Relaxed structures: TiS

In TiS, one Ti atom in 18 was replaced by Mo, W or Pb. All runs used one cell of 36 atoms, in which the atoms and the lattice relaxed.

Mo substituting for Ti in TiS (P63/mmc), 1 in 18, relaxed in r2SCAN:
{"group": "R-3m", "cell": {"a": 9.799, "c": 19.21}, "sites": [["Mo", "3a", 0, 0, 0], ["S", "18h", 0.1105, 0.5552, 0.9172], ["S", "18h", 0.1106, 0.5553, 0.5822], ["S", "18h", 0.111, 0.222, 0.5835], ["Ti", "3b", 0, 0, 0.5], ["Ti", "6c", 0, 0, 0.1669], ["Ti", "6c", 0, 0, 0.3337], ["Ti", "18f", 0, 0.3298, 0], ["Ti", "18g", 0, 0.334, 0.5]]}

Mo substituting for Ti in TiS (P63/mmc), 1 in 18, relaxed in LDA:
{"group": "R-3m", "cell": {"a": 9.546, "c": 19.021}, "sites": [["Mo", "3a", 0, 0, 0], ["S", "18h", 0.1101, 0.555, 0.5823], ["S", "18h", 0.1105, 0.5552, 0.917], ["S", "18h", 0.1109, 0.2218, 0.5836], ["Ti", "3b", 0, 0, 0.5], ["Ti", "6c", 0, 0, 0.1669], ["Ti", "6c", 0, 0, 0.3335], ["Ti", "18f", 0, 0.3307, 0], ["Ti", "18g", 0, 0.3334, 0.5]]}

W substituting for Ti in TiS (P63/mmc), 1 in 18, relaxed in r2SCAN:
{"group": "R-3m", "cell": {"a": 9.783, "c": 19.239}, "sites": [["S", "18h", 0.1102, 0.5551, 0.9174], ["S", "18h", 0.1109, 0.2217, 0.9155], ["S", "18h", 0.111, 0.2221, 0.5835], ["Ti", "3b", 0, 0, 0.5], ["Ti", "6c", 0, 0, 0.1675], ["Ti", "6c", 0, 0, 0.3338], ["Ti", "18f", 0, 0.3283, 0], ["Ti", "18g", 0, 0.3333, 0.5], ["W", "3a", 0, 0, 0]]}

W substituting for Ti in TiS (P63/mmc), 1 in 18, relaxed in LDA:
{"group": "R-3m", "cell": {"a": 9.537, "c": 19.041}, "sites": [["S", "18h", 0.1102, 0.5551, 0.9171], ["S", "18h", 0.1106, 0.5553, 0.5823], ["S", "18h", 0.1109, 0.2218, 0.5836], ["Ti", "3b", 0, 0, 0.5], ["Ti", "6c", 0, 0, 0.1673], ["Ti", "6c", 0, 0, 0.3336], ["Ti", "18f", 0, 0.33, 0], ["Ti", "18g", 0, 0.333, 0.5], ["W", "3a", 0, 0, 0]]}

Pb substituting for Ti in TiS (P63/mmc), 1 in 18, relaxed in r2SCAN:
{"group": "R-3m", "cell": {"a": 9.975, "c": 19.467}, "sites": [["Pb", "3a", 0, 0, 0], ["S", "18h", 0.0939, 0.5469, 0.5747], ["S", "18h", 0.109, 0.2179, 0.5866], ["S", "18h", 0.1099, 0.555, 0.9145], ["Ti", "3b", 0, 0, 0.5], ["Ti", "6c", 0, 0, 0.1662], ["Ti", "6c", 0, 0, 0.3293], ["Ti", "18f", 0, 0.3505, 0], ["Ti", "18g", 0, 0.3204, 0.5]]}

Pb substituting for Ti in TiS (P63/mmc), 1 in 18, relaxed in LDA:
{"group": "R-3m", "cell": {"a": 9.678, "c": 19.303}, "sites": [["Pb", "3a", 0, 0, 0], ["S", "18h", 0.095, 0.5475, 0.5738], ["S", "18h", 0.1084, 0.5542, 0.9162], ["S", "18h", 0.1094, 0.2187, 0.5863], ["Ti", "3b", 0, 0, 0.5], ["Ti", "6c", 0, 0, 0.1674], ["Ti", "6c", 0, 0, 0.3304], ["Ti", "18f", 0, 0.3393, 0], ["Ti", "18g", 0, 0.3208, 0.5]]}
